Relaxed structures: Al5P4As

In Al5P4As, every Al atom was replaced by Ga or In. Each began in the structure of Al5P4As, and the atoms and the lattice relaxed within its symmetry.

Ga5P4As (Imm2), held on the lattice of Al5P4As, relaxed in PBE:
{"group": "Imm2", "cell": {"a": 3.927, "b": 19.626, "c": 5.547}, "sites": [["As", "2b", 0, 0.5, 0.2498], ["Ga", "2a", 0, 0, 0.0139], ["Ga", "4d", 0, 0.1999, 0.9968], ["Ga", "4d", 0, 0.3965, 0.9963], ["P", "4d", 0, 0.1016, 0.2504], ["P", "4d", 0, 0.2985, 0.2497]]}
